Relaxed structures: InAlP2

Biaxial strain was applied to InAlP2 in the (0001) plane. Positive strain is tensile. Indices refer to the conventional cell of the ordered crystal (P3m1). The atoms and the rest of the lattice relaxed, so that the only stress is the imposed one.

InAlP2 (P3m1), -0.5% biaxial strain in the (0001) plane, relaxed in PBE:
{"group": "P3m1", "cell": {"a": 4.021, "c": 13.345}, "sites": [["Al", "1a", 0, 0, 0.2577], ["Al", "1c", "2/3", "1/3", 0.4926], ["In", "1a", 0, 0, 0.744], ["In", "1c", "2/3", "1/3", 0.009], ["P", "1a", 0, 0, 0.4372], ["P", "1a", 0, 0, 0.936], ["P", "1c", "2/3", "1/3", 0.2025], ["P", "1c", "2/3", "1/3", 0.6709]]}

InAlP2 (P3m1), +0.5% biaxial strain in the (0001) plane, relaxed in PBE:
{"group": "P3m1", "cell": {"a": 4.061, "c": 13.28}, "sites": [["Al", "1a", 0, 0, 0.2573], ["Al", "1c", "2/3", "1/3", 0.4922], ["In", "1a", 0, 0, 0.7433], ["In", "1c", "2/3", "1/3", 0.0082], ["P", "1a", 0, 0, 0.4378], ["P", "1a", 0, 0, 0.9367], ["P", "1c", "2/3", "1/3", 0.2029], ["P", "1c", "2/3", "1/3", 0.6717]]}

InAlP2 (P3m1), +1% biaxial strain in the (0001) plane, relaxed in PBE:
{"group": "P3m1", "cell": {"a": 4.082, "c": 13.248}, "sites": [["Al", "1a", 0, 0, 0.2571], ["Al", "1c", "2/3", "1/3", 0.4921], ["In", "1a", 0, 0, 0.7429], ["In", "1c", "2/3", "1/3", 0.0077], ["P", "1a", 0, 0, 0.4381], ["P", "1a", 0, 0, 0.937], ["P", "1c", "2/3", "1/3", 0.2031], ["P", "1c", "2/3", "1/3", 0.672]]}

InAlP2 (P3m1), +1% biaxial strain in the (0001) plane, other dimensions held, relaxed in PBE:
{"group": "P3m1", "cell": {"a": 4.082, "c": 13.311}, "sites": [["Al", "1a", 0, 0, 0.2573], ["Al", "1c", "2/3", "1/3", 0.4923], ["In", "1a", 0, 0, 0.7431], ["In", "1c", "2/3", "1/3", 0.0079], ["P", "1a", 0, 0, 0.4379], ["P", "1a", 0, 0, 0.9368], ["P", "1c", "2/3", "1/3", 0.2029], ["P", "1c", "2/3", "1/3", 0.6719]]}
